Relaxed structures: TaIrCu4

In TaIrCu4, one Cu atom in 16 was replaced by Li, Zn or Ag. All runs used one cell of 24 atoms, in which the atoms and the lattice relaxed.

Li substituting for Cu in TaIrCu4 (F-43m), 1 in 16, relaxed in r2SCAN (VASP):
{"group": "R3m", "cell": {"a": 9.507, "c": 11.533}, "sites": [["Cu", "9b", 0.0831, 0.1662, 0.5376], ["Cu", "9b", 0.1667, 0.0833, 0.2132], ["Cu", "9b", 0.1676, 0.3353, 0.7089], ["Cu", "18c", 0.0006, 0.25, 0.8747], ["Ir", "3a", 0, 0, 0.747], ["Ir", "9b", 0.0007, 0.5004, 0.7509], ["Li", "3a", 0, 0, 0.377], ["Ta", "3a", 0, 0, 0.0024], ["Ta", "9b", 0.1696, 0.3392, 0.3312]]}

Li substituting for Cu in TaIrCu4 (F-43m), 1 in 16, relaxed in PBEsol (VASP):
{"group": "R3m", "cell": {"a": 9.467, "c": 11.485}, "sites": [["Cu", "9b", 0.0831, 0.1662, 0.5374], ["Cu", "9b", 0.1667, 0.0833, 0.2133], ["Cu", "9b", 0.1675, 0.335, 0.7089], ["Cu", "18c", 0.0005, 0.25, 0.8747], ["Ir", "3a", 0, 0, 0.7471], ["Ir", "9b", 0.0009, 0.5004, 0.7509], ["Li", "3a", 0, 0, 0.377], ["Ta", "3a", 0, 0, 0.0025], ["Ta", "9b", 0.1695, 0.339, 0.3313]]}

Zn substituting for Cu in TaIrCu4 (F-43m), 1 in 16, relaxed in r2SCAN (VASP):
{"group": "R3m", "cell": {"a": 9.508, "c": 11.646}, "sites": [["Cu", "9b", 0.0016, 0.5008, 0.6245], ["Cu", "9b", 0.0837, 0.1674, 0.7917], ["Cu", "9b", 0.1672, 0.0836, 0.458], ["Cu", "18c", 0.0842, 0.4168, 0.7918], ["Ir", "3a", 0, 0, 0.2524], ["Ir", "9b", 0.0007, 0.5004, 0.2498], ["Ta", "3a", 0, 0, 0.9992], ["Ta", "9b", 0.0052, 0.5026, 0.0005], ["Zn", "3a", 0, 0, 0.6238]]}

Zn substituting for Cu in TaIrCu4 (F-43m), 1 in 16, relaxed in PBEsol (VASP):
{"group": "R3m", "cell": {"a": 9.469, "c": 11.596}, "sites": [["Cu", "9b", 0.0836, 0.1672, 0.5419], ["Cu", "9b", 0.1673, 0.3347, 0.7088], ["Cu", "9b", 0.1674, 0.0837, 0.2083], ["Cu", "18c", 0.0006, 0.2499, 0.8749], ["Ir", "3a", 0, 0, 0.7477], ["Ir", "9b", 0.1669, 0.3338, 0.0835], ["Ta", "3a", 0, 0, 0.0008], ["Ta", "9b", 0.1692, 0.3385, 0.3328], ["Zn", "3a", 0, 0, 0.376]]}

Ag substituting for Cu in TaIrCu4 (F-43m), 1 in 16, relaxed in r2SCAN (VASP):
{"group": "R3m", "cell": {"a": 9.542, "c": 11.738}, "sites": [["Ag", "3a", 0, 0, 0.6244], ["Cu", "9b", 0.0004, 0.5002, 0.6248], ["Cu", "9b", 0.0845, 0.169, 0.7964], ["Cu", "9b", 0.168, 0.084, 0.4534], ["Cu", "18c", 0.0837, 0.4165, 0.792], ["Ir", "3a", 0, 0, 0.2499], ["Ir", "9b", 0.1696, 0.3392, 0.5826], ["Ta", "3a", 0, 0, 0.0004], ["Ta", "9b", 0.0045, 0.5022, 0.0005]]}

Ag substituting for Cu in TaIrCu4 (F-43m), 1 in 16, relaxed in PBEsol (VASP):
{"group": "R3m", "cell": {"a": 9.498, "c": 11.689}, "sites": [["Ag", "3a", 0, 0, 0.6244], ["Cu", "9b", 0.0004, 0.5002, 0.6248], ["Cu", "9b", 0.0844, 0.1688, 0.7964], ["Cu", "9b", 0.1679, 0.084, 0.4534], ["Cu", "18c", 0.0836, 0.4165, 0.792], ["Ir", "3a", 0, 0, 0.2496], ["Ir", "9b", 0.1694, 0.3388, 0.5827], ["Ta", "3a", 0, 0, 0.0007], ["Ta", "9b", 0.0041, 0.502, 0.0004]]}
